Relaxed structures: RuP3

In RuP3, one P atom in 36 (site 4 of 6) was replaced by Sn or Te. All runs used one cell of 48 atoms, in which the atoms and the lattice relaxed.

RuP3 (P-1), relaxed in r2SCAN+D3(BJ)-ATM:
{"group": "P-1", "cell": {"a": 5.874, "b": 5.934, "c": 8.091, "alpha": 68.68, "beta": 70.26, "gamma": 72.75}, "sites": [["P", "2i", 0.1601, 0.7817, 0.3425], ["P", "2i", 0.1778, 0.6622, 0.7655], ["P", "2i", 0.1827, 0.0521, 0.9409], ["P", "2i", 0.3067, 0.4713, 0.552], ["P", "2i", 0.3294, 0.0819, 0.3192], ["P", "2i", 0.3476, 0.6831, 0.0858], ["Ru", "2i", 0.2231, 0.3664, 0.0438], ["Ru", "2i", 0.2726, 0.0697, 0.6277]]}

Sn substituting for P (site 4 of 6) in RuP3 (P-1), 1 in 36, relaxed in r2SCAN:
48
Lattice="3.1631 -2.2492 -7.3271 -7.6782 -5.7326 0.0084 -6.9068 3.4985 -7.3484" pbc="T T T"
P -8.441 -3.333 -12.308
P -9.911 -4.975 -12.157
Ru -4.436 1.722 -11.947
P -4.963 -0.478 -11.416
Sn -7.298 -0.58 -10.611
P -1.364 -0.582 -10.633
Ru -2.044 -2.702 -10.072
Ru -7.994 -2.868 -10.023
P -4.226 -1.791 -9.857
P -10.16 -1.775 -9.84
P -5.738 -3.452 -9.672
P -11.647 -3.407 -9.674
P -8.896 -4.78 -9.037
P -2.936 -4.709 -9.027
P -7.08 1.211 -8.939
P -6.256 -6.344 -7.954
P -4.486 -0.628 -7.985
P -10.389 -0.619 -7.949
P -7.673 -2.132 -7.773
P -1.758 -2.078 -7.803
P -13.571 -2.049 -7.754
Ru -3.104 1.284 -7.657
Ru -4.835 -4.446 -7.641
Ru -8.997 1.323 -7.632
Ru -2.422 -5.777 -6.99
Ru -6.579 -0.04 -7.033
Ru -0.679 -0.047 -7.021
P -9.684 -2.417 -6.896
P -3.774 -2.399 -6.911
P 2.145 -2.375 -6.88
P -6.941 -3.886 -6.697
P -1.046 -3.826 -6.719
P -5.188 1.874 -6.718
P -4.315 -5.498 -5.601
P -8.457 0.221 -5.622
P -2.585 0.231 -5.633
P -5.707 -1.067 -5.002
P 0.231 -1.023 -4.999
P -1.31 -2.597 -4.922
P -7.16 -2.737 -4.823
Ru -9.376 -1.84 -4.607
Ru -3.483 -1.777 -4.627
P -10.095 -3.945 -4.055
P -4.137 -3.931 -4.035
P -6.243 -4.013 -3.273
Ru -6.954 -6.135 -2.712
P -1.513 0.499 -2.52
P -2.971 -1.172 -2.358

Sn substituting for P (site 4 of 6) in RuP3 (P-1), 1 in 36, relaxed in PBEsol:
48
Lattice="3.143 -2.2141 -7.2805 -7.6416 -5.7083 0.023 -6.8459 3.4649 -7.3008" pbc="T T T"
P -8.387 -3.3 -12.234
P -9.862 -4.937 -12.066
Ru -4.391 1.718 -11.867
P -4.908 -0.465 -11.341
P -1.354 -0.575 -10.566
Sn -7.238 -0.58 -10.545
Ru -7.942 -2.857 -9.952
Ru -2.028 -2.679 -10.005
P -10.072 -1.782 -9.765
P -4.184 -1.785 -9.784
P -11.566 -3.406 -9.583
P -5.696 -3.439 -9.588
P -8.837 -4.741 -8.968
P -2.91 -4.651 -8.962
P -7.013 1.215 -8.884
P -6.225 -6.29 -7.882
P -10.313 -0.619 -7.882
P -4.453 -0.615 -7.922
P -1.74 -2.041 -7.757
P -7.615 -2.109 -7.723
P -13.476 -2.043 -7.696
Ru -4.803 -4.415 -7.582
Ru -8.928 1.301 -7.576
Ru -3.073 1.276 -7.608
Ru -6.535 -0.052 -6.986
Ru -0.673 -0.039 -6.975
Ru -2.415 -5.729 -6.933
P -3.753 -2.396 -6.852
P -9.624 -2.429 -6.835
P 2.125 -2.357 -6.828
P -6.899 -3.875 -6.651
P -1.043 -3.804 -6.678
P -5.147 1.843 -6.68
P -8.408 0.184 -5.576
P -2.575 0.214 -5.592
P -4.304 -5.475 -5.55
P -5.673 -1.055 -4.978
P 0.232 -0.989 -4.974
P -1.31 -2.56 -4.895
P -7.126 -2.719 -4.785
Ru -9.314 -1.838 -4.567
Ru -3.463 -1.764 -4.589
P -10.034 -3.928 -4.015
P -4.107 -3.899 -3.999
P -6.208 -3.998 -3.241
Ru -6.92 -6.097 -2.682
P -1.488 0.488 -2.501
P -2.947 -1.181 -2.324

Sn substituting for P (site 4 of 6) in RuP3 (P-1), 1 in 36, relaxed in r2SCAN+D3(BJ)-ATM:
48
Lattice="3.1513 -2.2389 -7.3031 -7.6532 -5.7157 0.0097 -6.881 3.4854 -7.3252" pbc="T T T"
P -8.414 -3.321 -12.27
P -9.88 -4.959 -12.116
Ru -4.419 1.717 -11.907
P -4.943 -0.476 -11.379
Sn -7.271 -0.579 -10.577
P -1.36 -0.579 -10.6
Ru -7.968 -2.86 -9.991
Ru -2.038 -2.692 -10.04
P -10.122 -1.771 -9.808
P -4.21 -1.786 -9.825
P -11.605 -3.399 -9.639
P -5.716 -3.443 -9.638
P -8.866 -4.765 -9.008
P -2.925 -4.691 -8.999
P -7.052 1.208 -8.913
P -4.47 -0.626 -7.961
P -6.237 -6.322 -7.928
P -10.352 -0.619 -7.925
P -1.751 -2.069 -7.778
P -7.645 -2.125 -7.748
P -13.522 -2.045 -7.728
Ru -4.818 -4.432 -7.616
Ru -8.965 1.317 -7.607
Ru -3.092 1.28 -7.634
Ru -2.415 -5.757 -6.966
Ru -6.557 -0.043 -7.011
Ru -0.677 -0.045 -6.998
P -9.652 -2.412 -6.873
P -3.763 -2.392 -6.888
P 2.135 -2.366 -6.857
P -6.918 -3.875 -6.673
P -1.044 -3.813 -6.695
P -5.17 1.865 -6.695
P -4.304 -5.481 -5.579
P -8.43 0.216 -5.601
P -2.579 0.23 -5.613
P -5.69 -1.062 -4.988
P 0.228 -1.015 -4.983
P -1.307 -2.586 -4.906
P -7.137 -2.729 -4.806
Ru -9.343 -1.836 -4.591
Ru -3.471 -1.771 -4.611
P -10.06 -3.934 -4.04
P -4.122 -3.917 -4.02
P -6.223 -4.001 -3.262
Ru -6.932 -6.114 -2.703
P -1.506 0.498 -2.512
P -2.958 -1.17 -2.347

Te substituting for P (site 4 of 6) in RuP3 (P-1), 1 in 36, relaxed in r2SCAN:
48
Lattice="3.1836 -2.264 -7.3611 -7.682 -5.7066 0.0089 -6.9081 3.4804 -7.3512" pbc="T T T"
P -8.423 -3.359 -12.352
P -9.883 -4.983 -12.193
Ru -4.403 1.644 -12.01
P -4.942 -0.503 -11.485
P -1.329 -0.585 -10.664
Te -7.284 -0.544 -10.681
Ru -2.036 -2.699 -10.097
Ru -7.978 -2.824 -10.03
P -4.239 -1.806 -9.866
P -10.211 -1.793 -9.841
P -5.72 -3.481 -9.7
P -11.664 -3.423 -9.699
P -8.88 -4.754 -9.051
P -2.924 -4.713 -9.059
P -7.082 1.184 -8.929
P -6.248 -6.343 -7.978
P -10.398 -0.626 -7.961
P -4.486 -0.634 -7.995
P -7.666 -2.122 -7.766
P -1.752 -2.084 -7.83
P -13.577 -2.046 -7.757
Ru -4.823 -4.448 -7.663
Ru -3.086 1.27 -7.67
Ru -8.999 1.31 -7.638
Ru -2.405 -5.773 -7.022
Ru -6.582 -0.057 -7.04
Ru -0.663 -0.063 -7.04
P -9.683 -2.415 -6.903
P -3.766 -2.41 -6.933
P 2.172 -2.401 -6.917
P -1.019 -3.845 -6.771
P -6.924 -3.881 -6.706
P -5.171 1.858 -6.719
P -4.299 -5.503 -5.629
P -8.459 0.193 -5.643
P -2.573 0.227 -5.647
P -1.276 -2.535 -5.018
P -5.703 -1.076 -5.003
P 0.28 -1.007 -4.994
P -7.154 -2.738 -4.823
Ru -9.375 -1.832 -4.613
Ru -3.468 -1.791 -4.647
P -10.094 -3.936 -4.048
P -4.148 -3.937 -4.048
P -6.251 -4.009 -3.269
Ru -6.98 -6.103 -2.674
P -1.52 0.496 -2.51
P -2.978 -1.161 -2.36

Te substituting for P (site 4 of 6) in RuP3 (P-1), 1 in 36, relaxed in PBEsol:
48
Lattice="3.1592 -2.2268 -7.3137 -7.6479 -5.6851 0.0204 -6.8493 3.4442 -7.3078" pbc="T T T"
P -8.377 -3.324 -12.279
P -9.841 -4.946 -12.107
Ru -4.37 1.65 -11.925
P -4.891 -0.497 -11.412
P -1.323 -0.578 -10.596
Te -7.233 -0.546 -10.624
Ru -7.933 -2.812 -9.962
Ru -2.026 -2.676 -10.03
P -10.122 -1.801 -9.772
P -4.204 -1.802 -9.794
P -5.685 -3.469 -9.62
P -11.584 -3.427 -9.614
P -8.828 -4.717 -8.985
P -2.906 -4.656 -8.995
P -7.016 1.182 -8.876
P -6.224 -6.289 -7.911
P -10.327 -0.628 -7.899
P -4.457 -0.622 -7.935
P -1.74 -2.048 -7.785
P -7.613 -2.103 -7.72
P -13.485 -2.045 -7.705
Ru -4.798 -4.418 -7.606
Ru -8.931 1.285 -7.588
Ru -3.059 1.262 -7.623
Ru -2.406 -5.727 -6.967
Ru -6.541 -0.07 -6.996
Ru -0.662 -0.055 -6.993
P -3.75 -2.407 -6.876
P 2.146 -2.379 -6.864
P -9.627 -2.429 -6.846
P -6.887 -3.873 -6.661
P -1.02 -3.822 -6.732
P -5.133 1.825 -6.683
P -4.293 -5.479 -5.58
P -8.411 0.154 -5.603
P -2.566 0.211 -5.607
P -1.284 -2.492 -4.998
P -5.675 -1.067 -4.98
P 0.277 -0.969 -4.973
P -7.126 -2.723 -4.788
Ru -9.318 -1.833 -4.578
Ru -3.452 -1.778 -4.612
P -10.036 -3.922 -4.013
P -4.121 -3.905 -4.014
P -6.216 -3.995 -3.241
Ru -6.941 -6.08 -2.656
P -1.494 0.481 -2.493
P -2.956 -1.173 -2.33

Te substituting for P (site 4 of 6) in RuP3 (P-1), 1 in 36, relaxed in r2SCAN+D3(BJ)-ATM:
48
Lattice="3.1716 -2.2533 -7.337 -7.6573 -5.6906 0.0104 -6.8823 3.4678 -7.3284" pbc="T T T"
P -8.397 -3.346 -12.314
P -9.852 -4.967 -12.152
Ru -4.386 1.641 -11.97
P -4.923 -0.5 -11.447
P -1.325 -0.582 -10.631
Te -7.259 -0.542 -10.648
Ru -2.03 -2.689 -10.064
Ru -7.952 -2.814 -9.998
P -10.173 -1.789 -9.81
P -4.224 -1.8 -9.833
P -5.699 -3.471 -9.666
P -11.622 -3.416 -9.664
P -8.85 -4.739 -9.023
P -2.914 -4.695 -9.031
P -7.054 1.179 -8.904
P -6.229 -6.321 -7.952
P -4.471 -0.631 -7.97
P -10.362 -0.625 -7.937
P -1.745 -2.074 -7.805
P -7.638 -2.115 -7.741
P -13.529 -2.042 -7.731
Ru -4.807 -4.433 -7.637
Ru -8.967 1.304 -7.614
Ru -3.075 1.266 -7.647
Ru -2.399 -5.753 -6.997
Ru -6.56 -0.059 -7.018
Ru -0.662 -0.061 -7.017
P -9.651 -2.41 -6.88
P -3.755 -2.402 -6.909
P 2.162 -2.391 -6.894
P -6.901 -3.87 -6.682
P -1.016 -3.832 -6.747
P -5.152 1.85 -6.696
P -4.288 -5.485 -5.607
P -8.431 0.189 -5.622
P -2.566 0.226 -5.626
P -1.273 -2.524 -5.001
P -5.686 -1.071 -4.989
P 0.278 -0.999 -4.98
P -7.132 -2.73 -4.806
Ru -9.343 -1.828 -4.596
Ru -3.457 -1.785 -4.63
P -10.06 -3.925 -4.033
P -4.134 -3.923 -4.033
P -6.23 -3.997 -3.258
Ru -6.957 -6.085 -2.666
P -1.513 0.494 -2.502
P -2.966 -1.16 -2.35
